Monoclinic Zn6STe5 from first principles

The starting structure is that of ZnTe (P6_3mc), with 1/6 of the Te replaced by S in one ordered arrangement.

GPAW relaxed the cell in PBE, with GPAW's PBE PAW data sets, plane waves to 500 eV, Gaussian smearing of 0.02 eV. That geometry also served for the hybrid HSE06@PBE (GPAW). A copy was also relaxed with the machine-learned potential PET-MAD-S 1.6+D3(BJ).

Computing times, on virtual CPUs of a shared server
Method | k-points | One run
PBE (GPAW) | 6×6×3 | 4.1 min on 8 CPUs
HSE06@PBE (GPAW) | 3×3×2 | 4.8 min on 4 CPUs
PET-MAD-S 1.6+D3(BJ) | n/a | under 1 s on 1 CPU
One run is the wall time to compute the 12-atom cell from scratch, at fixed geometry with those k-points, plus any analysis of its bands, orbitals and charges, which differs between methods.

Spin-orbit coupling is left out of the properties listed below, though the crystal holds Te. The formation energy's elemental references include the S8 molecule.

data_Zn6STe5
_symmetry_space_group_name_H-M 'Cm'
_symmetry_Int_Tables_number 8
_cell_length_a 15.855
_cell_length_b 4.274
_cell_length_c 10.178
_cell_angle_alpha 90
_cell_angle_beta 105.85
_cell_angle_gamma 90
loop_
_atom_site_label
_atom_site_fract_x
_atom_site_fract_y
_atom_site_fract_z
S1 0.0141 0 0.6536
Zn1 0.5558 0 0.1147
Zn2 0.5979 0 0.7135
Zn3 0.8978 0 0.764
Zn4 0.9487 0 0.4129
Zn5 0.2219 0 0.4441
Zn6 0.2804 0 0.0506
Te1 0.6782 0 0.9819
Te2 0.7331 0 0.5999
Te3 0.0664 0 0.2691
Te4 0.3497 0 0.3241
Te5 0.406 0 0.9218

Property | PBE | HSE06@PBE | PET-MAD-S 1.6+D3(BJ)
Band gap (eV) | 0.78 | 1.57 | n/a
Formation energy (eV/atom) | −0.492 | n/a | −0.612
Volume per atom (Å³) | 27.64 | n/a | 26.41
Bulk modulus (GPa) | n/a | n/a | 53

In PBE the gap is direct; the valence edge is mainly Te p; the conduction edge is mainly Zn s and Te s.

At 0 K, PET-MAD-S 1.6+D3(BJ) finds no imaginary vibration in a supercell of 24 atoms.